Relaxed structures: LuTaO4

Biaxial strain was applied to LuTaO4 in the (100) plane. Positive strain is tensile. The atoms and the rest of the lattice relaxed, so that the only stress is the imposed one.

LuTaO4 (C2/c), relaxed in HSE06 (VASP):
{"group": "C2/c", "cell": {"a": 6.923, "b": 10.875, "c": 5.03, "beta": 130.73}, "sites": [["Lu", "4e", 0, 0.1323, 0.75], ["O", "8f", 0.1585, 0.2899, 0.1594], ["O", "8f", 0.244, 0.4686, 0.7177], ["Ta", "4e", 0, 0.3987, 0.25]]}

LuTaO4 (C2/c), -1% biaxial strain in the (100) plane, relaxed in HSE06 (VASP):
{"group": "C2/c", "cell": {"a": 6.914, "b": 10.764, "c": 4.979, "beta": 130.2}, "sites": [["Lu", "4e", 0, 0.1324, 0.75], ["O", "8f", 0.1591, 0.2885, 0.1597], ["O", "8f", 0.2427, 0.4689, 0.7186], ["Ta", "4e", 0, 0.3986, 0.25]]}

LuTaO4 (C2/c), -1% biaxial strain in the (100) plane, relaxed in PBEsol (VASP):
{"group": "C2/c", "cell": {"a": 6.879, "b": 10.689, "c": 4.967, "beta": 130.32}, "sites": [["Lu", "4e", 0, 0.1321, 0.75], ["O", "8f", 0.1614, 0.2864, 0.1606], ["O", "8f", 0.2445, 0.4695, 0.7217], ["Ta", "4e", 0, 0.398, 0.25]]}

LuTaO4 (C2/c), -1% biaxial strain in the (100) plane, relaxed in r2SCAN (VASP):
{"group": "C2/c", "cell": {"a": 6.927, "b": 10.739, "c": 4.988, "beta": 130.49}, "sites": [["Lu", "4e", 0, 0.1314, 0.75], ["O", "8f", 0.1614, 0.2871, 0.1609], ["O", "8f", 0.2448, 0.4689, 0.7182], ["Ta", "4e", 0, 0.3968, 0.25]]}

LuTaO4 (C2/c), +1% biaxial strain in the (100) plane, relaxed in HSE06 (VASP):
{"group": "C2/c", "cell": {"a": 6.934, "b": 10.982, "c": 5.079, "beta": 131.26}, "sites": [["Lu", "4e", 0, 0.1318, 0.75], ["O", "8f", 0.1585, 0.2913, 0.1597], ["O", "8f", 0.2454, 0.4683, 0.7165], ["Ta", "4e", 0, 0.3985, 0.25]]}

LuTaO4 (C2/c), +1% biaxial strain in the (100) plane, relaxed in PBEsol (VASP):
{"group": "C2/c", "cell": {"a": 6.889, "b": 10.905, "c": 5.067, "beta": 131.31}, "sites": [["Lu", "4e", 0, 0.132, 0.75], ["O", "8f", 0.1595, 0.2893, 0.1591], ["O", "8f", 0.2469, 0.4691, 0.7208], ["Ta", "4e", 0, 0.3986, 0.25]]}

LuTaO4 (C2/c), +1% biaxial strain in the (100) plane, relaxed in r2SCAN (VASP):
{"group": "C2/c", "cell": {"a": 6.949, "b": 10.956, "c": 5.089, "beta": 131.58}, "sites": [["Lu", "4e", 0, 0.131, 0.75], ["O", "8f", 0.1606, 0.2898, 0.1607], ["O", "8f", 0.2475, 0.4683, 0.716], ["Ta", "4e", 0, 0.3966, 0.25]]}

LuTaO4 (C2/c), +2% biaxial strain in the (100) plane, relaxed in HSE06 (VASP):
{"group": "C2/c", "cell": {"a": 6.949, "b": 11.091, "c": 5.13, "beta": 131.81}, "sites": [["Lu", "4e", 0, 0.1309, 0.75], ["O", "8f", 0.1592, 0.2927, 0.1609], ["O", "8f", 0.247, 0.4679, 0.7148], ["Ta", "4e", 0, 0.398, 0.25]]}

LuTaO4 (C2/c), +2% biaxial strain in the (100) plane, relaxed in PBEsol (VASP):
{"group": "C2/c", "cell": {"a": 6.899, "b": 11.013, "c": 5.118, "beta": 131.83}, "sites": [["Lu", "4e", 0, 0.1314, 0.75], ["O", "8f", 0.1596, 0.2907, 0.1596], ["O", "8f", 0.2483, 0.4687, 0.7197], ["Ta", "4e", 0, 0.3985, 0.25]]}

LuTaO4 (C2/c), +2% biaxial strain in the (100) plane, relaxed in r2SCAN (VASP):
{"group": "C2/c", "cell": {"a": 6.969, "b": 11.065, "c": 5.14, "beta": 132.17}, "sites": [["Lu", "4e", 0, 0.13, 0.75], ["O", "8f", 0.1614, 0.291, 0.1616], ["O", "8f", 0.2492, 0.4678, 0.7138], ["Ta", "4e", 0, 0.3957, 0.25]]}

LuTaO4 (C2/c), +2% biaxial strain in the (100) plane, other dimensions held, relaxed in HSE06 (VASP):
{"group": "C2/c", "cell": {"a": 6.981, "b": 11.091, "c": 5.13, "beta": 131.28}, "sites": [["Lu", "4e", 0, 0.1312, 0.75], ["O", "8f", 0.158, 0.2931, 0.1593], ["O", "8f", 0.2456, 0.4676, 0.7136], ["Ta", "4e", 0, 0.3987, 0.25]]}

LuTaO4 (C2/c), +2% biaxial strain in the (100) plane, other dimensions held, relaxed in PBEsol (VASP):
{"group": "C2/c", "cell": {"a": 6.942, "b": 11.013, "c": 5.118, "beta": 131.37}, "sites": [["Lu", "4e", 0, 0.1317, 0.75], ["O", "8f", 0.1585, 0.2912, 0.1581], ["O", "8f", 0.2471, 0.4683, 0.7183], ["Ta", "4e", 0, 0.3989, 0.25]]}

LuTaO4 (C2/c), +2% biaxial strain in the (100) plane, other dimensions held, relaxed in r2SCAN (VASP):
{"group": "C2/c", "cell": {"a": 6.997, "b": 11.065, "c": 5.14, "beta": 131.59}, "sites": [["Lu", "4e", 0, 0.1303, 0.75], ["O", "8f", 0.1598, 0.2916, 0.1597], ["O", "8f", 0.2479, 0.4675, 0.7129], ["Ta", "4e", 0, 0.3966, 0.25]]}
